Relaxed structures: KNaAl2Te4

In KNaAl2Te4, a fraction x of the Al atoms was replaced by Ga. Every composition used one cell of 8 atoms with 2 of these sites, and the atoms and the lattice relaxed.

KNaAl2Te4 (I422), relaxed in PBE (CP2K):
{"group": "I422", "cell": {"a": 8.544, "c": 6.96}, "sites": [["Al", "4c", 0, 0.5, 0], ["K", "2a", 0, 0, 0], ["Na", "2b", 0, 0, 0.5], ["Te", "8j", 0.168, 0.332, 0.75]]}

KNaAlGaTe4 (I222), relaxed in rev-vdW-DF2 (VASP):
{"group": "I222", "cell": {"a": 6.917, "b": 8.327, "c": 8.391}, "sites": [["Al", "2c", 0, 0, 0.5], ["Ga", "2d", 0, 0.5, 0], ["K", "2a", 0, 0, 0], ["Na", "2b", 0, 0.5, 0.5], ["Te", "8k", 0.2487, 0.173, 0.6719]]}

KNaAlGaTe4 (I222), relaxed in r2SCAN (VASP):
{"group": "I222", "cell": {"a": 6.93, "b": 8.44, "c": 8.494}, "sites": [["Al", "2c", 0, 0, 0.5], ["Ga", "2d", 0, 0.5, 0], ["K", "2a", 0, 0, 0], ["Na", "2b", 0, 0.5, 0.5], ["Te", "8k", 0.2493, 0.1682, 0.6673]]}

KNaAlGaTe4 (I222), relaxed in PBE (CP2K):
{"group": "I222", "cell": {"a": 6.985, "b": 8.49, "c": 8.573}, "sites": [["Al", "2c", 0, 0, 0.5], ["Ga", "2d", 0, 0.5, 0], ["K", "2a", 0, 0, 0], ["Na", "2b", 0, 0.5, 0.5], ["Te", "8k", 0.2477, 0.1699, 0.6682]]}

KNaGa2Te4 (I422), relaxed in rev-vdW-DF2 (VASP):
{"group": "I422", "cell": {"a": 8.345, "c": 6.919}, "sites": [["Ga", "4c", 0, 0.5, 0], ["K", "2a", 0, 0, 0], ["Na", "2b", 0, 0, 0.5], ["Te", "8j", 0.1734, 0.3266, 0.75]]}
